Relaxed structures: Y2AgGa

Hydrostatic pressure was applied to Y2AgGa. The atoms and the lattice relaxed at each pressure.

Y2AgGa (P4/mmm), at 1.5 GPa, relaxed in PBEsol (VASP):
{"group": "P4/mmm", "cell": {"a": 3.466, "c": 7.328}, "sites": [["Ag", "1c", 0.5, 0.5, 0], ["Ga", "1d", 0.5, 0.5, 0.5], ["Y", "2g", 0, 0, 0.254]]}

Y2AgGa (P4/mmm), at 3 GPa, relaxed in PBEsol (VASP):
{"group": "P4/mmm", "cell": {"a": 3.443, "c": 7.293}, "sites": [["Ag", "1c", 0.5, 0.5, 0], ["Ga", "1d", 0.5, 0.5, 0.5], ["Y", "2g", 0, 0, 0.2541]]}

Y2AgGa (P4/mmm), at 6 GPa, relaxed in PBEsol (VASP):
{"group": "P4/mmm", "cell": {"a": 3.401, "c": 7.234}, "sites": [["Ag", "1c", 0.5, 0.5, 0], ["Ga", "1d", 0.5, 0.5, 0.5], ["Y", "2g", 0, 0, 0.2543]]}
